Crystal record: Co6Ni2SiGe3 (P3m1)

The starting structure is that of Co2Ge (P6_3/mmc), with 1/4 of the Co replaced by Ni and 1/4 of the Ge replaced by Si in one ordered arrangement.

PBEsol: plane-wave DFT (VASP), gave the structure
PET-OMat-S: machine-learned potential, relaxed for itself
r2SCAN: meta-GGA DFT (VASP), at the PBEsol geometry

Computing times, on virtual CPUs of a shared Intel Xeon server
Method | k-points | One run
PBEsol (VASP) | 10×10×4 | 10 min on 16 CPUs
r2SCAN (VASP) | 10×10×4 | 16 min on 12 CPUs
PET-OMat-S | n/a | under 1 s on 1 CPU
One run is the wall time to compute the 12-atom cell from scratch, at fixed geometry with those k-points, plus any analysis of its bands, orbitals and charges, which differs between methods.

A machine-learned potential finds that this structure, once disturbed, distorts and gains at least 54 meV per atom. The spins were started parallel, and another order may lie lower.

Property | PBEsol | PET-OMat-S | r2SCAN
Formation energy (eV/atom) | −0.285 | −0.204 | n/a
Spin moment per atom (μB) | 0.01 | n/a | 0.42
Volume per atom (Å³) | 10.98 | 11.42 | n/a
Bulk modulus (GPa) | n/a | 190 | n/a

It has no band gap in PBEsol, and the states at the Fermi level are mainly Co d. PBEsol in the program GPAW has no result, as it didn't converge within the allowed steps.

At 0 K, PET-OMat-S finds it unstable, with imaginary vibration in a supercell of 48 atoms (down to 82i cm⁻¹).

data_Co6Ni2SiGe3
_symmetry_space_group_name_H-M 'P3m1'
_symmetry_Int_Tables_number 156
_cell_length_a 3.925
_cell_length_b 3.925
_cell_length_c 9.878
_cell_angle_alpha 90
_cell_angle_beta 90
_cell_angle_gamma 120
loop_
_atom_site_label
_atom_site_fract_x
_atom_site_fract_y
_atom_site_fract_z
Si1 0.3333 0.6667 0.6251
Co1 0.6667 0.3333 0.1182
Co2 0 0 0.253
Co3 0.3333 0.6667 0.3858
Co4 0.6667 0.3333 0.6227
Co5 0 0 0.7441
Co6 0 0 0.5034
Ni1 0 0 0.998
Ni2 0.3333 0.6667 0.8732
Ge1 0.3333 0.6667 0.1364
Ge2 0.6667 0.3333 0.3714
Ge3 0.6667 0.3333 0.8686